Computed properties of BaSrFe2Co2P4 (C222)

BaSrFe2Co2P4 was modelled from BaFeCoP2 (I-4m2) by making a 1 + 1 superlattice of Ba and Sr (110) planes.

How was it computed?
Our DFT code relaxed the cell in r2SCAN, with our DFT code's soft PAW datasets, plane waves to 500 eV, Gaussian smearing of 0.1 eV. A copy was also relaxed with the hybrid HSE06 (our DFT code) and PBEsol (our DFT code).

Computing times, on virtual CPUs of a shared AMD EPYC server
Method | k-points | One run
r2SCAN (our DFT code) | 7×7×7 | 2.4 min on 1 CPU
r2SCAN (VASP) | 7×7×7 | not given
PBEsol (our DFT code) | 7×7×7 | 84 s on 1 CPU
r2SCAN (our DFT code, second run) | 7×7×7 | 2.4 min on 2 CPUs
HSE03 (our DFT code) | 7×7×7 | 97 s on 8 CPUs
HSE06 (our DFT code) | 7×7×7 | 2.1 min on 8 CPUs
PBEsol+DMFT (w2dynamics) | 6×8×8 | not given
One run is the wall time to compute the 10-atom cell from scratch, at fixed geometry with those k-points, plus any analysis of its bands, orbitals and charges, which differs between methods. DMFT's k-points and times are for primitive cells, which can have fewer atoms, and one run covers its bands and all the iterations of its loop.

The properties listed below are for a state with no moment on Co or Fe. The formation energy's elemental references include orthorhombic P. HSE06 tends to make a metal's bands too wide and its moments too large, so a GGA is often nearer to measurement. The density of states is a broadened average over interpolated bands, and can be 20% or more from the value at the Fermi level itself.

Where are the atoms?
data_BaSrFe2Co2P4
_symmetry_space_group_name_H-M 'C222'
_symmetry_Int_Tables_number 21
_cell_length_a 5.278
_cell_length_b 12.225
_cell_length_c 5.277
_cell_angle_alpha 90
_cell_angle_beta 90
_cell_angle_gamma 90
loop_
_atom_site_label
_atom_site_fract_x
_atom_site_fract_y
_atom_site_fract_z
P1 0 0.3438 0
P2 0 0.1577 0.5
Fe1 0.25 0.75 0.2487
Co1 0.25 0.25 0.2487
Sr1 0 0 0
Ba1 0 0.5 0.5

What does the calculation predict?
Property | Method and value
Formation energy (eV/atom) | r2SCAN gives −0.807, HSE06 gives −0.524, PBEsol gives −0.939
Volume per atom (Å³) | r2SCAN gives 17.03, HSE06 gives 16.68, PBEsol gives 16.52
Bulk modulus (GPa) | PBEsol gives 103
Density of states within 0.4 eV of E_F (states/eV per atom) | r2SCAN gives 0.43, HSE06 gives 0.26, PBEsol gives 0.50
Shear modulus (GPa) | PBEsol gives 66

It has no band gap in r2SCAN. It has none in HSE03 or HSE06 either. The machine-learned potential MACE-MPA-0 disagrees on the shear modulus, giving 45 GPa. Dynamical mean-field theory (PBEsol+DMFT in w2dynamics; U = 7.3 eV and J = 0.88 eV on Co d; U = 6.6 eV and J = 0.82 eV on Fe d; a static U of 2 eV on P p) describes the paramagnet at 600 K. Such results depend on U and J, and some true Mott insulators stay metals. The paramagnet is a Fermi liquid. It has a mass enhancement of 1.2 and no large unscreened d moment.

What is known of its stability?
At 0 K, PBEsol finds no imaginary vibration at the zone centre.